Sr2HfTiN4 (C2/m)

Sr2HfTiN4 was built from Sr2HfZrN4 (C2/m; itself made from SrHfN2 by substitution) by replacing Zr by Ti.

VASP relaxed the cell in PBEsol, with PBE PAW potentials (N, Ti_sv, Sr_sv, Hf_pv), a 520 eV cutoff, Gaussian smearing of 0.1 eV. A copy was also relaxed with the machine-learned potential SevenNet-l3i5.

Computing times, on virtual CPUs of a shared server
Method | k-points | One run
PBEsol (VASP) | 12×12×7 | 3.6 min on 8 CPUs
SevenNet-l3i5 | n/a | under 1 s on 1 CPU
One run is the wall time to compute the 8-atom cell from scratch, at fixed geometry with those k-points, plus any analysis of its bands, orbitals and charges, which differs between methods.

A machine-learned potential finds that this structure, once disturbed, distorts and gains at least 29 meV per atom.

Method | Formation energy (eV/atom) | Volume per atom (Å³) | Bulk modulus (GPa)
PBEsol | −1.399 | 13.27 | n/a
SevenNet-l3i5 | −1.277 | 13.88 | 138

It has no band gap in PBEsol.

At 0 K, SevenNet-l3i5 finds it unstable, with imaginary vibration at the zone centre (down to 188i cm⁻¹).

The crystal is monoclinic (C2/m). Its primitive cell in POSCAR format:
Sr2HfTiN4
1.0
5.8776 -1.6262 0.0143
5.8776 1.6262 0.0143
-0.9097 0 5.5496
N Sr Ti Hf
4 2 1 1
Direct
0.0987 0.0987 0.8595
0.9013 0.9013 0.1405
0.5962 0.5962 0.372
0.4038 0.4038 0.628
0.7492 0.7492 0.7461
0.2508 0.2508 0.2539
0 0 0.5
0.5 0.5 0

Sr has 6 N at 2.54 to 2.62 Å; Hf has 6 N at 2.21 to 2.22 Å; Ti has 6 N at 2.16 to 2.17 Å.